Relaxed structures from a DFT study of interstitial Pd in In2O3 (Ia-3)

They can include metastable forms and reference structures, such as a clean host or a free molecule. Learned potentials proposed many of the starting structures, and made any amorphous part.

A periodic cell (In32O48Pd, charge +3, atomic moments summing to 1 μB), relaxed in r2SCAN:
81
Lattice="0 0 -10.1568 0 10.1568 0 10.1568 0 0" pbc="T T T"
In 5.08 10.129 -10.151
O 3.37 1.325 -9.161
O 6.486 3.742 -9.181
O 1.417 6.429 -9.158
O 8.696 8.749 -9.162
Pd 1.242 1.275 -8.93
O 1 3.39 -8.851
O 9.355 1.317 -8.803
O 3.738 4.115 -8.769
O 6.066 6.512 -8.81
O 4.112 8.738 -8.781
O 1.34 9.36 -8.821
O 6.43 1.004 -8.75
O 8.835 5.991 -8.74
In 5.073 2.575 -7.932
In 10.113 7.565 -7.929
In 2.238 5.076 -7.598
In 7.259 5.088 -7.609
In 7.959 10.145 -7.597
In 3.007 10.027 -7.449
In 5.123 7.592 -7.251
In 10.049 2.646 -7.084
O 1.351 0.959 -6.533
O 3.757 6.042 -6.506
O 6.432 9.197 -6.503
O 4.144 1.408 -6.431
O 6.044 3.665 -6.413
O 8.778 4.182 -6.443
O 0.989 6.498 -6.428
O 9.2 8.744 -6.427
O 1.422 3.757 -6.054
O 8.703 1.356 -6.039
O 6.525 6.425 -6.04
O 3.736 8.761 -5.959
In 5.127 0.008 -5.051
In 2.561 2.214 -5.081
In 0.007 5.117 -5.052
In 5.097 5.097 -5.069
In 2.553 7.256 -5.068
In 7.623 7.965 -5.067
In 10.145 10.152 -5.061
In 7.587 2.909 -5.044
O 6.513 1.351 -4.094
O 3.656 3.751 -4.13
O 8.731 6.428 -4.113
O 1.433 8.82 -4.138
O 3.745 0.979 -3.677
O 0.982 1.429 -3.745
O 9.197 3.667 -3.739
O 1.352 6.056 -3.663
O 4.129 6.521 -3.738
O 6.055 8.726 -3.733
O 6.425 4.123 -3.647
O 8.821 9.201 -3.633
In 5.086 2.55 -2.921
In -0.001 7.593 -2.934
In 2.914 5.131 -2.581
In 2.228 10.138 -2.586
In 7.222 10.147 -2.559
In 7.964 5.093 -2.549
In 0.001 2.568 -2.219
In 5.089 7.624 -2.197
O 8.735 1.007 -1.455
O 4.207 3.742 -1.411
O 1.365 4.161 -1.437
O 6.428 6.054 -1.438
O 1.005 8.672 -1.394
O 3.734 9.203 -1.406
O 5.974 1.425 -1.326
O 9.2 6.515 -1.345
O 1.387 1.358 -1.002
O 8.752 3.731 -0.964
O 3.661 6.436 -0.96
O 6.514 8.821 -0.951
In 9.878 9.874 -0.303
In 2.685 3.031 -0.185
In 7.551 2.239 -0.057
In 0.003 5.089 -0.032
In 5.112 5.128 0
In 7.599 7.225 -0.017
In 2.565 7.963 -0.006

A periodic cell (In32O48Pd, charge +3, atomic moments summing to 1 μB), relaxed in r2SCAN:
81
Lattice="0 0 -10.1568 0 10.1568 0 10.1568 0 0" pbc="T T T"
In 0.017 0.017 -10.149
In 5.084 0.04 -10.132
In 7.629 2.173 -10.149
In 2.544 2.885 -10.144
In 0.049 5.087 -10.13
In 5.061 5.077 -10.138
In 2.506 7.989 -10.123
O 3.651 1.349 -9.187
O 6.509 3.742 -9.219
O 1.437 6.428 -9.171
O 8.733 8.829 -9.207
O 9.207 1.443 -8.82
O 0.98 3.648 -8.81
O 8.827 6.058 -8.753
O 6.063 6.506 -8.826
O 4.118 8.743 -8.823
O 6.43 0.976 -8.741
O 3.745 4.125 -8.701
O 1.344 9.203 -8.723
In 5.079 2.514 -8.012
In 0.012 7.626 -7.997
In 7.993 0.052 -7.661
In 7.312 5.054 -7.667
In 2.885 0.015 -7.624
In 2.142 5.07 -7.631
In 0.012 2.545 -7.275
In 5.08 7.647 -7.302
O 1.351 0.979 -6.516
O 6.091 3.594 -6.471
O 8.818 4.121 -6.485
O 3.667 6.092 -6.539
O 9.287 8.819 -6.489
O 6.446 9.227 -6.522
O 4.127 1.441 -6.418
O 0.903 6.505 -6.398
O 6.472 6.428 -6.079
O 8.739 1.352 -6.039
O 1.439 3.747 -6.023
O 3.674 8.815 -6.044
In 4.803 4.798 -5.392
In 7.764 8.099 -5.272
In 0.035 0.047 -5.078
In 5.085 0.005 -5.104
In 2.525 2.15 -5.093
In 7.644 2.881 -5.083
In 10.152 5.056 -5.068
In 2.488 7.316 -5.124
O 6.499 1.347 -4.084
O 3.621 3.685 -4.086
O 8.465 6.398 -4.087
O 1.412 8.821 -4.1
Pd 6.318 6.355 -3.85
O 6.071 8.498 -3.771
O 3.759 0.924 -3.659
O 0.986 1.435 -3.733
O 9.182 3.657 -3.698
O 6.41 4.261 -3.726
O 1.347 6.082 -3.666
O 4.26 6.42 -3.734
O 8.813 9.181 -3.697
In 5.044 2.502 -2.853
In 10.147 7.649 -2.855
In 2.18 0.012 -2.534
In 2.878 5.067 -2.521
In 7.313 10.149 -2.526
In 8.075 4.941 -2.363
In 0.044 2.511 -2.173
In 4.964 7.73 -2.01
O 6.421 6.037 -1.464
O 8.834 0.959 -1.435
O 6.067 1.42 -1.351
O 1.35 4.118 -1.426
O 9.21 6.483 -1.351
O 3.697 9.262 -1.365
O 4.118 3.666 -1.343
O 0.963 8.739 -1.335
O 1.446 1.344 -0.961
O 3.623 6.437 -0.965
O 6.497 8.832 -0.978
O 8.816 3.681 -0.877
In 7.638 7.294 -0.003

A periodic cell (In32O48Pd, charge +1, atomic moments summing to 1 μB), relaxed in r2SCAN:
81
Lattice="0 0 -10.1568 0 10.1568 0 10.1568 0 0" pbc="T T T"
In 5.066 5.08 -10.154
In 2.528 7.963 -10.141
O 3.704 1.378 -9.24
O 6.501 3.741 -9.2
O 1.374 6.428 -9.195
O 8.716 8.79 -9.233
O 9.178 1.405 -8.812
O 0.963 3.661 -8.829
O 8.754 5.965 -8.801
O 6.032 6.502 -8.813
O 4.126 8.737 -8.821
O 6.415 0.968 -8.742
O 3.725 4.12 -8.729
O 1.347 9.224 -8.717
In 5.102 2.569 -7.982
In 9.987 7.501 -8.049
In 3.069 0.083 -7.683
In 2.184 5.096 -7.626
In 7.248 5.064 -7.615
In 7.93 10.129 -7.634
In 10.143 2.556 -7.298
In 5.09 7.609 -7.263
O 1.364 1.004 -6.521
O 8.817 4.127 -6.509
O 3.73 6.022 -6.488
Pd 1.269 8.943 -6.454
O 6.391 9.204 -6.505
O 4.143 1.456 -6.423
O 6.054 3.64 -6.421
O 0.95 6.546 -6.426
O 9.017 8.667 -6.432
O 8.695 1.369 -6.074
O 1.416 3.746 -6.059
O 6.487 6.389 -6.042
O 3.779 8.778 -5.965
In 5.112 0.016 -5.055
In 2.543 2.203 -5.087
In 7.61 2.911 -5.073
In 5.084 5.04 -5.082
In 0.002 5.084 -5.077
In 7.563 7.926 -5.055
In 2.658 7.203 -4.989
In 9.931 0.158 -4.901
O 6.531 1.342 -4.096
O 3.648 3.729 -4.109
O 8.738 6.412 -4.103
O 1.416 8.821 -4.136
O 3.734 0.98 -3.658
O 0.966 1.445 -3.724
O 9.196 3.647 -3.745
O 1.37 6.043 -3.653
O 4.168 6.444 -3.692
O 6.045 8.727 -3.708
O 6.417 4.1 -3.648
O 8.785 9.156 -3.595
In 5.08 2.538 -2.876
In 0.012 7.599 -2.884
In 2.207 0.008 -2.537
In 2.894 5.056 -2.517
In 7.956 5.073 -2.545
In 7.252 10.154 -2.508
In 10.149 2.547 -2.179
In 5.072 7.614 -2.173
O 8.819 0.964 -1.429
O 1.34 4.101 -1.437
O 6.406 6.032 -1.432
O 9.188 6.498 -1.351
O 0.977 8.735 -1.35
O 3.732 9.186 -1.42
O 6.051 1.431 -1.341
O 4.111 3.648 -1.335
O 1.427 1.341 -0.966
O 8.721 3.73 -0.981
O 3.635 6.421 -0.95
O 6.495 8.808 -0.962
In 5.096 -0.001 -0.027
In 10.154 0.001 -0.005
In 7.619 2.196 0.001
In 2.533 2.893 -0.005
In 10.155 5.056 -0.038
In 7.583 7.246 -0.036
